Relaxed structures from a DFT study of Cu on Ba's site in BaTiO3 (P4mm)

They can include metastable forms and reference structures, such as a clean host or a free molecule. Learned potentials proposed many of the starting structures, and made any amorphous part.

A periodic cell (Ba11CuO36Ti12, charge -1), relaxed in DD-RSH-CAM:
60
Lattice="-3.972 -7.944 -4.1134 3.972 -7.944 4.1134 -7.944 3.972 4.1134" pbc="T T T"
Ti -5.928 -6.023 -2.209
O -1.984 -11.919 -1.996
O -3.96 -9.95 -1.969
O -5.976 -7.935 -1.967
O -1.955 -7.944 -1.967
O -7.942 -5.957 -1.991
O -3.964 -5.933 -1.97
O -1.985 -3.967 -1.999
Ba -3.982 -7.949 -0.03
Ba -7.973 -3.984 -0.047
Ba -3.981 -3.977 -0.028
O -9.917 -5.976 0.144
O -1.999 -2.003 0.135
O -2.005 -13.881 0.151
O -5.945 -9.919 0.198
O -1.991 -9.923 0.176
O -5.951 -5.966 0.175
O -1.985 -5.964 0.164
O -5.95 -1.985 0.153
Ti -2.011 -5.966 1.947
Ti -10.018 -5.908 1.899
Ti -10.006 -2.039 1.902
Ti -5.991 -1.985 1.942
Ti -1.972 -1.954 1.891
Ti -2.003 -9.957 1.958
Ti -5.983 -9.932 1.98
Ti -6.01 -5.962 1.956
O -5.967 -11.918 2.131
O -1.975 -11.9 2.128
O -7.93 -9.927 2.118
O -3.961 -9.932 2.142
O 0.017 -9.924 2.124
O -5.949 -7.941 2.144
O -1.975 -7.93 2.136
O 2.008 -7.94 2.121
O -7.915 -5.953 2.118
O -3.941 -5.954 2.132
O 0.025 -5.962 2.122
O -5.942 -3.968 2.127
O -1.968 -3.963 2.12
O -7.913 -1.991 2.11
O -3.943 -1.981 2.113
O -5.951 0 2.125
Ba -3.969 -3.959 4.033
Ba -7.969 -7.96 4.066
Ba -3.975 -7.935 4.087
Ba 0.025 -7.944 4.066
Ba -7.95 -3.973 4.086
Ba -0.007 -3.969 4.083
Ba -7.965 0.015 4.059
Ba -3.981 -0.008 4.082
O -5.945 -9.916 4.259
O -5.96 -5.955 4.274
O -1.971 -5.953 4.285
O -5.957 -1.982 4.275
Ti -5.966 -5.972 6.071
Ti -1.981 -5.959 6.076
Ti -5.979 -1.974 6.071
O -3.962 -5.963 6.222
Cu -3.984 -3.995 7.265

A periodic cell (Ba11CuO36Ti12, charge +1), relaxed in HSE06:
60
Lattice="-3.972 -7.944 -4.1134 3.972 -7.944 4.1134 -7.944 3.972 4.1134" pbc="T T T"
Ti -5.87 -6.04 -2.199
O -1.941 -11.963 -1.976
O -3.951 -9.964 -1.971
O -5.984 -7.924 -1.97
O -1.941 -7.943 -1.976
O -7.993 -5.915 -1.975
O -3.957 -5.913 -1.973
O -1.937 -3.913 -1.99
Ba -3.982 -7.949 -0.054
Ba -0.023 -11.95 -0.015
Ba -7.975 -3.986 -0.023
Ba -3.993 -3.983 -0.024
Ba -0.027 -3.95 -0.023
O -1.979 -5.973 0.134
O -5.968 -1.963 0.145
O -2.033 -2.027 0.131
O -2.039 -13.847 0.175
O -5.977 -9.948 0.222
O -1.993 -9.927 0.169
O -9.885 -6.019 0.165
O -5.972 -5.977 0.159
Ti -2.048 -6.002 1.923
Ti -10.032 -5.892 1.906
Ti -6.055 -5.947 1.943
Ti -9.97 -2.066 1.913
Ti -6.014 -1.999 1.931
Ti -1.983 -1.964 1.874
Ti -1.989 -9.973 1.953
Ti -5.896 -9.86 1.999
Ti 1.905 -5.882 1.973
O -1.963 -11.858 2.145
O -4.003 -9.964 2.136
O 0.038 -9.878 2.115
O -5.999 -7.979 2.144
O -1.988 -7.932 2.132
O -7.901 -5.957 2.139
O -3.94 -5.976 2.098
O 0.054 -6.008 2.121
O -5.954 -3.967 2.089
O -1.956 -3.975 2.102
O -7.91 -1.988 2.131
O -3.959 -1.96 2.101
O -6.001 0.038 2.127
O -6.125 -11.915 2.29
O -7.936 -10.101 2.289
O 2.167 -7.939 2.277
Ba -3.957 -3.958 3.836
Ba -3.96 -7.923 4.085
Ba 0.031 -7.945 4.089
Ba -7.949 -3.973 4.083
Ba -0.015 -3.972 4.077
Ba -3.977 -0.019 4.076
O -5.896 -9.874 4.284
O -5.925 -5.929 4.282
O -1.999 -5.928 4.306
O -5.925 -2.007 4.288
Ti -6.02 -6.036 6.083
Ti -1.898 -6.024 6.098
O -3.975 -5.783 6.385
Cu -3.97 -3.972 6.672

A periodic cell (Ba11CuO36Ti12, charge +1), relaxed in DD-RSH-CAM:
60
Lattice="-3.972 -7.944 -4.1134 3.972 -7.944 4.1134 -7.944 3.972 4.1134" pbc="T T T"
Ti -5.874 -6.031 -2.203
O -1.944 -11.965 -1.975
O -3.951 -9.962 -1.974
O -5.983 -7.924 -1.973
O -1.945 -7.945 -1.981
O -7.995 -5.919 -1.972
O -3.958 -5.917 -1.976
O -1.939 -3.913 -1.989
Ba -3.983 -7.949 -0.051
Ba -0.025 -11.949 -0.02
Ba -7.97 -3.986 -0.03
Ba -3.994 -3.982 -0.031
Ba -0.027 -3.948 -0.026
O -1.979 -5.976 0.139
O -2.033 -2.026 0.136
O -2.042 -13.845 0.183
O -5.976 -9.948 0.234
O -1.997 -9.925 0.179
O -9.883 -6.02 0.173
O -5.97 -5.982 0.166
O -5.968 -1.962 0.15
Ti -6.051 -5.95 1.937
Ti -2.041 -5.996 1.915
Ti -10.026 -5.891 1.902
Ti -9.973 -2.066 1.908
Ti -6.012 -2.001 1.923
Ti -1.971 -1.95 1.865
Ti -1.994 -9.966 1.952
Ti -5.898 -9.861 2.003
Ti 1.908 -5.883 1.975
O -1.962 -11.86 2.143
O -4.003 -9.962 2.139
O 0.038 -9.877 2.115
O -5.998 -7.979 2.147
O -1.99 -7.933 2.131
O -7.899 -5.955 2.136
O -3.935 -5.976 2.098
O 0.057 -6.011 2.12
O -5.954 -3.969 2.089
O -1.958 -3.978 2.098
O -7.91 -1.991 2.129
O -3.959 -1.962 2.099
O -6.003 0.036 2.127
O -6.14 -11.916 2.289
O -7.934 -10.115 2.287
O 2.18 -7.939 2.274
Ba -3.955 -3.956 3.824
Ba -3.963 -7.922 4.087
Ba 0.033 -7.943 4.088
Ba -7.951 -3.974 4.08
Ba -0.018 -3.973 4.079
Ba -3.976 -0.022 4.078
O -5.897 -9.875 4.29
O -5.927 -5.928 4.295
O -2 -5.93 4.317
O -5.926 -2.008 4.3
Ti -6.022 -6.034 6.085
Ti -1.904 -6.026 6.1
O -3.974 -5.769 6.382
Cu -3.971 -3.973 6.663
